Relaxed structures: Pb3HfZr2Se9

Hydrostatic pressure was applied to Pb3HfZr2Se9. The atoms and the lattice relaxed at each pressure.

Pb3HfZr2Se9 (P3m1), at 1 GPa, relaxed in r2SCAN (VASP):
{"group": "P3m1", "cell": {"a": 7.366, "c": 9.357}, "sites": [["Hf", "1b", "1/3", "2/3", 0.3305], ["Pb", "1a", 0, 0, 0.6003], ["Pb", "1b", "1/3", "2/3", 0.9326], ["Pb", "1c", "2/3", "1/3", 0.2661], ["Se", "3d", 0.1715, 0.3431, 0.1482], ["Se", "3d", 0.3256, 0.1628, 0.814], ["Se", "3d", 0.5031, 0.0061, 0.4787], ["Zr", "1a", 0, 0, 0.9996], ["Zr", "1c", "2/3", "1/3", 0.6633]]}

Pb3HfZr2Se9 (P3m1), at 1 GPa, relaxed in PBEsol (GPAW):
{"group": "P3m1", "cell": {"a": 7.269, "c": 9.336}, "sites": [["Hf", "1b", "1/3", "2/3", 0.3207], ["Pb", "1a", 0, 0, 0.6045], ["Pb", "1b", "1/3", "2/3", 0.9365], ["Pb", "1c", "2/3", "1/3", 0.27], ["Se", "3d", 0.1685, 0.337, 0.1497], ["Se", "3d", 0.3313, 0.1656, 0.8161], ["Se", "3d", 0.5007, 0.0014, 0.4815], ["Zr", "1a", 0, 0, 0.9886], ["Zr", "1c", "2/3", "1/3", 0.6533]]}

Pb3HfZr2Se9 (P3m1), at 2 GPa, relaxed in r2SCAN (VASP):
{"group": "P3m1", "cell": {"a": 7.327, "c": 9.291}, "sites": [["Hf", "1b", "1/3", "2/3", 0.3309], ["Pb", "1a", 0, 0, 0.5979], ["Pb", "1b", "1/3", "2/3", 0.9301], ["Pb", "1c", "2/3", "1/3", 0.2636], ["Se", "3d", 0.1716, 0.3432, 0.1489], ["Se", "3d", 0.3255, 0.1627, 0.8147], ["Se", "3d", 0.5032, 0.0063, 0.4795], ["Zr", "1a", 0, 0, 0.9999], ["Zr", "1c", "2/3", "1/3", 0.6636]]}

Pb3HfZr2Se9 (P3m1), at 2 GPa, relaxed in PBEsol (GPAW):
{"group": "P3m1", "cell": {"a": 7.228, "c": 9.281}, "sites": [["Hf", "1b", "1/3", "2/3", 0.32], ["Pb", "1a", 0, 0, 0.6027], ["Pb", "1b", "1/3", "2/3", 0.9347], ["Pb", "1c", "2/3", "1/3", 0.2682], ["Se", "3d", 0.168, 0.336, 0.1506], ["Se", "3d", 0.3322, 0.1661, 0.817], ["Se", "3d", 0.5003, 0.0005, 0.4824], ["Zr", "1a", 0, 0, 0.9877], ["Zr", "1c", "2/3", "1/3", 0.6525]]}

Pb3HfZr2Se9 (P3m1), at 4 GPa, relaxed in r2SCAN (VASP):
{"group": "P3m1", "cell": {"a": 7.261, "c": 9.169}, "sites": [["Hf", "1b", "1/3", "2/3", 0.3324], ["Pb", "1a", 0, 0, 0.5931], ["Pb", "1b", "1/3", "2/3", 0.9252], ["Pb", "1c", "2/3", "1/3", 0.259], ["Se", "3d", 0.1719, 0.3438, 0.1499], ["Se", "3d", 0.3248, 0.1624, 0.8158], ["Se", "3d", 0.5035, 0.007, 0.4807], ["Zr", "1a", 0, 0, 0.0014], ["Zr", "1c", "2/3", "1/3", 0.665]]}

Pb3HfZr2Se9 (P3m1), at 4 GPa, relaxed in PBEsol (GPAW):
{"group": "P3m1", "cell": {"a": 7.147, "c": 9.19}, "sites": [["Hf", "1b", "1/3", "2/3", 0.3164], ["Pb", "1a", 0, 0, 0.6004], ["Pb", "1b", "1/3", "2/3", 0.9323], ["Pb", "1c", "2/3", "1/3", 0.2657], ["Se", "3d", 0.0028, 0.5014, 0.4845], ["Se", "3d", 0.1663, 0.3326, 0.1525], ["Se", "3d", 0.3356, 0.1678, 0.819], ["Zr", "1a", 0, 0, 0.9839], ["Zr", "1c", "2/3", "1/3", 0.6487]]}
